Relaxed structures: TaNbN2

In TaNbN2, every Nb atom was replaced by V, Cr or W. Each began in the structure of TaNbN2, and the atoms and the lattice relaxed within its symmetry.

TaNbN2 (P4/mmm), unstable to distortion according to a learned potential, relaxed in optB88-vdW (VASP):
{"group": "P4/mmm", "cell": {"a": 3.142, "c": 4.435}, "sites": [["N", "1a", 0, 0, 0], ["N", "1d", 0.5, 0.5, 0.5], ["Nb", "1b", 0, 0, 0.5], ["Ta", "1c", 0.5, 0.5, 0]]}

TaNbN2 (P4/mmm), unstable to distortion according to a learned potential, relaxed in revTPSS (VASP):
{"group": "P4/mmm", "cell": {"a": 3.114, "c": 4.399}, "sites": [["N", "1a", 0, 0, 0], ["N", "1d", 0.5, 0.5, 0.5], ["Nb", "1b", 0, 0, 0.5], ["Ta", "1c", 0.5, 0.5, 0]]}

TaVN2 (P4/mmm), spin-polarized, unstable to distortion according to a learned potential, relaxed in r2SCAN (VASP):
{"group": "P4/mmm", "cell": {"a": 3.071, "c": 4.282}, "sites": [["N", "1a", 0, 0, 0], ["N", "1d", 0.5, 0.5, 0.5], ["Ta", "1c", 0.5, 0.5, 0], ["V", "1b", 0, 0, 0.5]]}

TaVN2 (P4/mmm), spin-polarized, unstable to distortion according to a learned potential, relaxed in optB88-vdW (VASP):
{"group": "P4/mmm", "cell": {"a": 3.051, "c": 4.296}, "sites": [["N", "1a", 0, 0, 0], ["N", "1d", 0.5, 0.5, 0.5], ["Ta", "1c", 0.5, 0.5, 0], ["V", "1b", 0, 0, 0.5]]}

TaVN2 (P4/mmm), spin-polarized, unstable to distortion according to a learned potential, relaxed in revTPSS (VASP) (doubtful):
{"group": "P4/mmm", "cell": {"a": 3.039, "c": 4.286}, "sites": [["N", "1a", 0, 0, 0], ["N", "1d", 0.5, 0.5, 0.5], ["Ta", "1c", 0.5, 0.5, 0], ["V", "1b", 0, 0, 0.5]]}

TaCrN2 (P4/mmm), spin-polarized, unstable to distortion according to a learned potential, relaxed in r2SCAN (VASP):
{"group": "P4/mmm", "cell": {"a": 3.069, "c": 4.274}, "sites": [["Cr", "1b", 0, 0, 0.5], ["N", "1a", 0, 0, 0], ["N", "1d", 0.5, 0.5, 0.5], ["Ta", "1c", 0.5, 0.5, 0]]}

TaCrN2 (P4/mmm), spin-polarized, unstable to distortion according to a learned potential, relaxed in optB88-vdW (VASP):
{"group": "P4/mmm", "cell": {"a": 3.062, "c": 4.266}, "sites": [["Cr", "1b", 0, 0, 0.5], ["N", "1a", 0, 0, 0], ["N", "1d", 0.5, 0.5, 0.5], ["Ta", "1c", 0.5, 0.5, 0]]}

TaCrN2 (P4/mmm), spin-polarized, unstable to distortion according to a learned potential, relaxed in revTPSS (VASP):
{"group": "P4/mmm", "cell": {"a": 3.047, "c": 4.255}, "sites": [["Cr", "1b", 0, 0, 0.5], ["N", "1a", 0, 0, 0], ["N", "1d", 0.5, 0.5, 0.5], ["Ta", "1c", 0.5, 0.5, 0]]}

TaWN2 (P4/mmm), unstable to distortion according to a learned potential, relaxed in r2SCAN (VASP):
{"group": "P4/mmm", "cell": {"a": 3.094, "c": 4.371}, "sites": [["N", "1a", 0, 0, 0], ["N", "1d", 0.5, 0.5, 0.5], ["Ta", "1c", 0.5, 0.5, 0], ["W", "1b", 0, 0, 0.5]]}

TaWN2 (P4/mmm), unstable to distortion according to a learned potential, relaxed in optB88-vdW (VASP):
{"group": "P4/mmm", "cell": {"a": 3.108, "c": 4.39}, "sites": [["N", "1a", 0, 0, 0], ["N", "1d", 0.5, 0.5, 0.5], ["Ta", "1c", 0.5, 0.5, 0], ["W", "1b", 0, 0, 0.5]]}

TaWN2 (P4/mmm), unstable to distortion according to a learned potential, relaxed in revTPSS (VASP):
{"group": "P4/mmm", "cell": {"a": 3.091, "c": 4.37}, "sites": [["N", "1a", 0, 0, 0], ["N", "1d", 0.5, 0.5, 0.5], ["Ta", "1c", 0.5, 0.5, 0], ["W", "1b", 0, 0, 0.5]]}

TaWN2 (P4/mmm), held on the lattice of TaNbN2, relaxed in r2SCAN (VASP):
{"group": "P4/mmm", "cell": {"a": 3.117, "c": 4.405}, "sites": [["N", "1a", 0, 0, 0], ["N", "1d", 0.5, 0.5, 0.5], ["Ta", "1c", 0.5, 0.5, 0], ["W", "1b", 0, 0, 0.5]]}

TaWN2 (P4/mmm), held on the lattice of TaNbN2, relaxed in PBEsol (Quantum ESPRESSO):
{"group": "P4/mmm", "cell": {"a": 3.096, "c": 4.373}, "sites": [["N", "1a", 0, 0, 0], ["N", "1d", 0.5, 0.5, 0.5], ["Ta", "1c", 0.5, 0.5, 0], ["W", "1b", 0, 0, 0.5]]}

TaWN2 (P4/mmm), held on the lattice of TaNbN2, relaxed in optB88-vdW (VASP):
{"group": "P4/mmm", "cell": {"a": 3.142, "c": 4.435}, "sites": [["N", "1a", 0, 0, 0], ["N", "1d", 0.5, 0.5, 0.5], ["Ta", "1c", 0.5, 0.5, 0], ["W", "1b", 0, 0, 0.5]]}

TaWN2 (P4/mmm), held on the lattice of TaNbN2, relaxed in revTPSS (VASP):
{"group": "P4/mmm", "cell": {"a": 3.114, "c": 4.399}, "sites": [["N", "1a", 0, 0, 0], ["N", "1d", 0.5, 0.5, 0.5], ["Ta", "1c", 0.5, 0.5, 0], ["W", "1b", 0, 0, 0.5]]}
